Relaxed structures: In4TeSe2S

In In4TeSe2S, every In atom was replaced by Al or Ga. Each began in the structure of In4TeSe2S, and the atoms and the lattice relaxed within its symmetry.

In4TeSe2S (P3m1), relaxed in r2SCAN+D3(BJ) (VASP):
{"group": "P3m1", "cell": {"a": 4.06, "c": 17.019}, "sites": [["In", "1b", "1/3", "2/3", 0.1624], ["In", "1b", "1/3", "2/3", 0.3255], ["In", "1c", "2/3", "1/3", 0.6675], ["In", "1c", "2/3", "1/3", 0.8316], ["S", "1b", "1/3", "2/3", 0.6052], ["Se", "1b", "1/3", "2/3", 0.9044], ["Se", "1c", "2/3", "1/3", 0.0891], ["Te", "1c", "2/3", "1/3", 0.4143]]}

In4TeSe2S (P3m1), relaxed in rev-vdW-DF2 (VASP):
{"group": "P3m1", "cell": {"a": 4.091, "c": 16.965}, "sites": [["In", "1b", "1/3", "2/3", 0.1616], ["In", "1b", "1/3", "2/3", 0.3265], ["In", "1c", "2/3", "1/3", 0.6666], ["In", "1c", "2/3", "1/3", 0.8325], ["S", "1b", "1/3", "2/3", 0.6027], ["Se", "1b", "1/3", "2/3", 0.907], ["Se", "1c", "2/3", "1/3", 0.0865], ["Te", "1c", "2/3", "1/3", 0.4166]]}

Al4TeSe2S (P3m1), relaxed in r2SCAN+D3(BJ) (VASP):
{"group": "P3m1", "cell": {"a": 3.78, "c": 16.524}, "sites": [["Al", "1b", "1/3", "2/3", 0.1661], ["Al", "1b", "1/3", "2/3", 0.3212], ["Al", "1c", "2/3", "1/3", 0.6715], ["Al", "1c", "2/3", "1/3", 0.827], ["S", "1b", "1/3", "2/3", 0.6151], ["Se", "1b", "1/3", "2/3", 0.8947], ["Se", "1c", "2/3", "1/3", 0.0982], ["Te", "1c", "2/3", "1/3", 0.4062]]}

Ga4TeSe2S (P3m1), relaxed in rev-vdW-DF2 (VASP):
{"group": "P3m1", "cell": {"a": 3.829, "c": 16.145}, "sites": [["Ga", "1b", "1/3", "2/3", 0.1688], ["Ga", "1b", "1/3", "2/3", 0.32], ["Ga", "1c", "2/3", "1/3", 0.6733], ["Ga", "1c", "2/3", "1/3", 0.8256], ["S", "1b", "1/3", "2/3", 0.6119], ["Se", "1b", "1/3", "2/3", 0.8973], ["Se", "1c", "2/3", "1/3", 0.0964], ["Te", "1c", "2/3", "1/3", 0.4068]]}
